Relaxed structures: TiW2CrN2

Films of TiW2CrN2 with (110) faces were cut to different thicknesses. Each has the bulk's composition, and bare surfaces. Indices refer to the conventional cell of the ordered crystal (P4mm). The in-plane lattice was held at the bulk's, and all atoms relaxed.

The (110) surface of TiW2CrN2 (P4mm), 4.2 Å film, relaxed in r2SCAN (VASP):
12
Lattice="7.5343 0 0 0 4.2125 0 0 0 15.0997" pbc="T T F"
N 1.018 0 6.381
N 6.493 2.106 6.385
W 3.149 0 6.576
W 6.354 0 6.627
Ti 1.071 2.106 6.574
Cr 4.518 2.106 6.584
Ti 1.071 0 8.526
Cr 4.518 0 8.516
W 3.149 2.106 8.524
W 6.354 2.106 8.473
N 6.493 0 8.715
N 1.018 2.106 8.719

The (110) surface of TiW2CrN2 (P4mm), 4.2 Å film, relaxed in PBEsol (VASP):
12
Lattice="7.457 0 0 0 4.1987 0 0 0 15.0997" pbc="T T F"
N 1.016 0 6.38
N 6.413 2.099 6.383
W 3.11 0 6.59
W 6.325 0 6.625
Ti 1.028 2.099 6.574
Cr 4.478 2.099 6.576
Ti 1.028 0 8.526
Cr 4.478 0 8.523
W 3.11 2.099 8.51
W 6.325 2.099 8.474
N 6.413 0 8.717
N 1.016 2.099 8.72

The (110) surface of TiW2CrN2 (P4mm), 6.3 Å film, relaxed in r2SCAN (VASP):
18
Lattice="7.5343 0 0 0 4.2125 0 0 0 17.1994" pbc="T T F"
N 1.056 0 6.328
N 6.459 2.106 6.339
W 3.12 0 6.515
W 6.339 0 6.602
Ti 0.978 2.106 6.587
Cr 4.523 2.106 6.601
Ti 1.32 0 8.6
Cr 4.578 0 8.6
N 6.637 0 8.6
N 0.927 2.106 8.6
W 3.14 2.106 8.6
W 6.26 2.106 8.6
W 6.339 0 10.598
Ti 0.978 2.106 10.613
Cr 4.523 2.106 10.598
W 3.12 0 10.684
N 1.056 0 10.871
N 6.459 2.106 10.861

The (110) surface of TiW2CrN2 (P4mm), 6.3 Å film, relaxed in PBEsol (VASP):
18
Lattice="7.457 0 0 0 4.1987 0 0 0 17.1994" pbc="T T F"
N 1.041 0 6.33
N 6.378 2.099 6.334
W 3.083 0 6.525
W 6.334 0 6.599
Ti 0.965 2.099 6.594
Cr 4.485 2.099 6.605
Ti 1.269 0 8.6
Cr 4.517 0 8.6
N 6.525 0 8.6
N 0.921 2.099 8.6
W 3.093 2.099 8.6
W 6.217 2.099 8.6
W 6.334 0 10.6
Ti 0.965 2.099 10.605
Cr 4.485 2.099 10.594
W 3.083 0 10.675
N 1.041 0 10.87
N 6.378 2.099 10.866

The (110) surface of TiW2CrN2 (P4mm), 8.4 Å film, relaxed in r2SCAN (VASP):
24
Lattice="7.5343 0 0 0 4.2125 0 0 0 19.2991" pbc="T T F"
N 1.05 0 6.326
N 6.483 2.106 6.271
W 3.123 0 6.536
W 6.449 0 6.619
Ti 0.997 2.106 6.568
Cr 4.547 2.106 6.571
W 6.233 2.106 8.47
Ti 1.239 0 8.623
Cr 4.518 0 8.58
N 6.525 0 8.646
N 0.921 2.106 8.553
W 3.121 2.106 8.566
N 0.921 0 10.747
W 3.121 0 10.733
Ti 1.239 2.106 10.676
Cr 4.518 2.106 10.719
N 6.525 2.106 10.653
W 6.233 0 10.829
Ti 0.997 0 12.731
Cr 4.547 0 12.728
W 6.449 2.106 12.68
W 3.123 2.106 12.763
N 6.483 0 13.028
N 1.05 2.106 12.973

The (110) surface of TiW2CrN2 (P4mm), 8.4 Å film, relaxed in PBEsol (VASP):
24
Lattice="7.457 0 0 0 4.1987 0 0 0 19.2991" pbc="T T F"
N 1.051 0 6.332
N 6.407 2.099 6.289
W 3.095 0 6.544
W 6.407 0 6.621
Ti 0.992 2.099 6.586
Cr 4.508 2.099 6.581
W 6.191 2.099 8.483
Ti 1.189 0 8.632
Cr 4.469 0 8.591
N 6.44 0 8.645
N 0.914 2.099 8.571
W 3.079 2.099 8.572
N 0.914 0 10.729
W 3.079 0 10.727
Ti 1.189 2.099 10.667
Cr 4.469 2.099 10.708
N 6.44 2.099 10.654
W 6.191 0 10.816
Ti 0.992 0 12.713
Cr 4.508 0 12.718
W 6.407 2.099 12.678
W 3.095 2.099 12.755
N 6.407 0 13.011
N 1.051 2.099 12.967
